Crystal record: Nb4Ge3C (P-43m)

Nb4Ge3C was built from SiC (F-43m) by replacing 75% of the C by Ge in an ordered pattern, then replacing Si by Nb.

Structure relaxed by PBEsol in the program VASP. Relaxed separately: the machine-learned potential PET-MAD-S 1.6.

Computing times, on virtual CPUs of a shared server
Method | k-points | One run
PBEsol (VASP) | 7×7×7 | 3.1 min on 1 CPU
revTPSS (VASP) | 7×7×7 | 3.9 min on 2 CPUs
PET-MAD-S 1.6 | n/a | under 1 s on 1 CPU
One run is the wall time to compute the 8-atom cell from scratch, at fixed geometry with those k-points, plus any analysis of its bands, orbitals and charges, which differs between methods.

A machine-learned potential finds that this structure, once disturbed, distorts and gains at least 592 meV per atom. The density of states is a broadened average over interpolated bands, and can be 20% or more from the value at the Fermi level itself. The formation energy's elemental references include diamond-cubic C.

Formation energy (eV/atom): PBEsol gives 0.609, PET-MAD-S 1.6 gives 0.492
Volume per atom (Å³): PBEsol gives 20.82, PET-MAD-S 1.6 gives 21.43
Density of states at E_F (states/eV per atom): PBEsol gives 0.76

It has no band gap in PBEsol, and the states at the Fermi level are mainly Nb d.

At 0 K, PET-MAD-S 1.6 finds it unstable against strain. In PBEsol it is unstable against its elements.

The crystal is cubic (P-43m). Its primitive cell in fractional coordinates:
a, b, c = 5.502, 5.502, 5.502 Å; α, β, γ = 90°, 90°, 90°
Ge 0 0 0
Ge 0.5 0 0.5
Ge 0 0.5 0.5
C 0.5 0.5 0
Nb 0.2868 0.7132 0.7868
Nb 0.7132 0.7132 0.2132
Nb 0.2868 0.2868 0.2132
Nb 0.7132 0.2868 0.7868